Relaxed structures: SnGeSe4

Biaxial strain was applied to a sheet of SnGeSe4 in its plane. Positive strain is tensile. Only the atoms relaxed in the strained cells.

A sheet of SnGeSe4, -2.4% biaxial strain in its plane, relaxed in PBEsol (GPAW):
6
Lattice="6.2365 0 0 0 3.6013 0 0 0 16.1132" pbc="T T F"
Se 1.984 0 6.466
Se 5.28 1.801 6.509
Ge 0 0 8.057
Sn 3.118 1.801 8.057
Se 4.253 0 9.647
Se 0.957 1.801 9.604

A sheet of SnGeSe4, -1.2% biaxial strain in its plane, relaxed in PBEsol (GPAW):
6
Lattice="6.3132 0 0 0 3.6456 0 0 0 16.1132" pbc="T T F"
Se 2.007 0 6.481
Se 5.345 1.823 6.52
Ge 0 0 8.057
Sn 3.157 1.823 8.057
Se 4.306 0 9.632
Se 0.968 1.823 9.593

A sheet of SnGeSe4, +1.2% biaxial strain in its plane, relaxed in PBEsol (GPAW):
6
Lattice="6.4665 0 0 0 3.7342 0 0 0 16.1132" pbc="T T F"
Se 2.054 0 6.511
Se 5.476 1.867 6.542
Ge 0 0 8.057
Sn 3.233 1.867 8.057
Se 4.412 0 9.602
Se 0.991 1.867 9.571

A sheet of SnGeSe4, +2.4% biaxial strain in its plane, relaxed in PBEsol (GPAW):
6
Lattice="6.5432 0 0 0 3.7784 0 0 0 16.1132" pbc="T T F"
Se 2.077 0 6.526
Se 5.541 1.889 6.554
Ge 0 0 8.057
Sn 3.272 1.889 8.057
Se 4.466 0 9.587
Se 1.003 1.889 9.56
